Relaxed structures: CdIn2SiO6

A uniaxial stress strained CdIn2SiO6 along [0001]. Positive strain is tensile. The atoms and the rest of the lattice relaxed, so that the only stress is the imposed one.

CdIn2SiO6 (R3), relaxed in r2SCAN (VASP):
{"group": "R3", "cell": {"a": 5.412, "c": 26.474}, "sites": [["Cd", "3a", 0, 0, 0.1211], ["Cd", "3a", 0, 0, 0.9967], ["In", "3a", 0, 0, 0.3606], ["In", "3a", 0, 0, 0.5013], ["In", "3a", 0, 0, 0.6394], ["In", "3a", 0, 0, 0.8609], ["O", "9b", 0.0193, 0.279, 0.7116], ["O", "9b", 0.0237, 0.2908, 0.2117], ["O", "9b", 0.0726, 0.6751, 0.9576], ["O", "9b", 0.0893, 0.7099, 0.4592], ["Si", "3a", 0, 0, 0.248], ["Si", "3a", 0, 0, 0.7519]]}

CdIn2SiO6 (R3), relaxed in PBEsol (VASP):
{"group": "R3", "cell": {"a": 5.411, "c": 26.456}, "sites": [["Cd", "3a", 0, 0, 0.1222], ["Cd", "3a", 0, 0, 0.997], ["In", "3a", 0, 0, 0.3604], ["In", "3a", 0, 0, 0.5012], ["In", "3a", 0, 0, 0.6395], ["In", "3a", 0, 0, 0.861], ["O", "9b", 0.0188, 0.2792, 0.7113], ["O", "9b", 0.0241, 0.2917, 0.2115], ["O", "9b", 0.0724, 0.6762, 0.9575], ["O", "9b", 0.0874, 0.7078, 0.4593], ["Si", "3a", 0, 0, 0.248], ["Si", "3a", 0, 0, 0.7518]]}

CdIn2SiO6 (R3), +1.5% uniaxial strain along [0001], relaxed in r2SCAN (VASP):
{"group": "R3", "cell": {"a": 5.394, "c": 26.871}, "sites": [["Cd", "3a", 0, 0, 0.1175], ["Cd", "3a", 0, 0, 0.9958], ["In", "3a", 0, 0, 0.36], ["In", "3a", 0, 0, 0.5018], ["In", "3a", 0, 0, 0.6399], ["In", "3a", 0, 0, 0.86], ["O", "9b", 0.0208, 0.2808, 0.7121], ["O", "9b", 0.0235, 0.2922, 0.2124], ["O", "9b", 0.0724, 0.6739, 0.9579], ["O", "9b", 0.0892, 0.7104, 0.4592], ["Si", "3a", 0, 0, 0.248], ["Si", "3a", 0, 0, 0.7522]]}

CdIn2SiO6 (R3), +1.5% uniaxial strain along [0001], relaxed in PBEsol (VASP):
{"group": "R3", "cell": {"a": 5.393, "c": 26.853}, "sites": [["Cd", "3a", 0, 0, 0.118], ["Cd", "3a", 0, 0, 0.9959], ["In", "3a", 0, 0, 0.3598], ["In", "3a", 0, 0, 0.5017], ["In", "3a", 0, 0, 0.64], ["In", "3a", 0, 0, 0.8601], ["O", "9b", 0.0206, 0.2813, 0.7119], ["O", "9b", 0.0239, 0.2933, 0.2123], ["O", "9b", 0.0724, 0.6749, 0.9579], ["O", "9b", 0.0872, 0.7083, 0.4593], ["Si", "3a", 0, 0, 0.2479], ["Si", "3a", 0, 0, 0.7521]]}

CdIn2SiO6 (R3), +3% uniaxial strain along [0001], relaxed in r2SCAN (VASP):
{"group": "R3", "cell": {"a": 5.377, "c": 27.268}, "sites": [["Cd", "3a", 0, 0, 0.005], ["Cd", "3a", 0, 0, 0.8859], ["In", "3a", 0, 0, 0.1408], ["In", "3a", 0, 0, 0.3598], ["In", "3a", 0, 0, 0.4979], ["In", "3a", 0, 0, 0.6405], ["O", "9b", 0.0064, 0.739, 0.7085], ["O", "9b", 0.044, 0.7555, 0.2074], ["O", "9b", 0.0631, 0.373, 0.4534], ["O", "9b", 0.0729, 0.3843, 0.9541], ["Si", "3a", 0, 0, 0.2476], ["Si", "3a", 0, 0, 0.7521]]}

CdIn2SiO6 (R3), +3% uniaxial strain along [0001], relaxed in PBEsol (VASP):
{"group": "R3", "cell": {"a": 5.375, "c": 27.25}, "sites": [["Cd", "3a", 0, 0, 0.1141], ["Cd", "3a", 0, 0, 0.995], ["In", "3a", 0, 0, 0.3593], ["In", "3a", 0, 0, 0.5021], ["In", "3a", 0, 0, 0.6404], ["In", "3a", 0, 0, 0.8592], ["O", "9b", 0.022, 0.283, 0.7124], ["O", "9b", 0.0238, 0.2949, 0.2132], ["O", "9b", 0.0724, 0.6739, 0.9583], ["O", "9b", 0.0868, 0.7084, 0.4594], ["Si", "3a", 0, 0, 0.2478], ["Si", "3a", 0, 0, 0.7524]]}

CdIn2SiO6 (R3), +4.5% uniaxial strain along [0001], relaxed in r2SCAN (VASP):
{"group": "R3", "cell": {"a": 5.361, "c": 27.665}, "sites": [["Cd", "3a", 0, 0, 0.0053], ["Cd", "3a", 0, 0, 0.8883], ["In", "3a", 0, 0, 0.1415], ["In", "3a", 0, 0, 0.3597], ["In", "3a", 0, 0, 0.4977], ["In", "3a", 0, 0, 0.641], ["O", "9b", 0.0061, 0.739, 0.7083], ["O", "9b", 0.0442, 0.7553, 0.2074], ["O", "9b", 0.0618, 0.3719, 0.4528], ["O", "9b", 0.0724, 0.3832, 0.9538], ["Si", "3a", 0, 0, 0.2474], ["Si", "3a", 0, 0, 0.7521]]}

CdIn2SiO6 (R3), +4.5% uniaxial strain along [0001], relaxed in PBEsol (VASP):
{"group": "R3", "cell": {"a": 5.359, "c": 27.647}, "sites": [["Cd", "3a", 0, 0, 0.1114], ["Cd", "3a", 0, 0, 0.9946], ["In", "3a", 0, 0, 0.3588], ["In", "3a", 0, 0, 0.5023], ["In", "3a", 0, 0, 0.6407], ["In", "3a", 0, 0, 0.8585], ["O", "9b", 0.0227, 0.2841, 0.7128], ["O", "9b", 0.0236, 0.2961, 0.2138], ["O", "9b", 0.0723, 0.6734, 0.9585], ["O", "9b", 0.0864, 0.7086, 0.4593], ["Si", "3a", 0, 0, 0.2478], ["Si", "3a", 0, 0, 0.7527]]}

CdIn2SiO6 (R3), +4.5% uniaxial strain along [0001], other dimensions held, relaxed in r2SCAN (VASP):
{"group": "R3", "cell": {"a": 5.412, "c": 27.665}, "sites": [["Cd", "3a", 0, 0, 0.0057], ["Cd", "3a", 0, 0, 0.8872], ["In", "3a", 0, 0, 0.1416], ["In", "3a", 0, 0, 0.3586], ["In", "3a", 0, 0, 0.4977], ["In", "3a", 0, 0, 0.6413], ["O", "9b", 0.004, 0.7382, 0.7082], ["O", "9b", 0.0428, 0.7554, 0.2074], ["O", "9b", 0.0621, 0.3741, 0.4532], ["O", "9b", 0.0724, 0.3852, 0.954], ["Si", "3a", 0, 0, 0.2474], ["Si", "3a", 0, 0, 0.7523]]}

CdIn2SiO6 (R3), +4.5% uniaxial strain along [0001], other dimensions held, relaxed in PBEsol (VASP):
{"group": "R3", "cell": {"a": 5.411, "c": 27.647}, "sites": [["Cd", "3a", 0, 0, 0.0058], ["Cd", "3a", 0, 0, 0.8874], ["In", "3a", 0, 0, 0.1416], ["In", "3a", 0, 0, 0.3584], ["In", "3a", 0, 0, 0.4977], ["In", "3a", 0, 0, 0.6416], ["O", "9b", 0.0047, 0.7382, 0.7081], ["O", "9b", 0.0404, 0.7532, 0.2072], ["O", "9b", 0.0611, 0.3728, 0.4532], ["O", "9b", 0.0718, 0.3846, 0.9541], ["Si", "3a", 0, 0, 0.2474], ["Si", "3a", 0, 0, 0.7524]]}
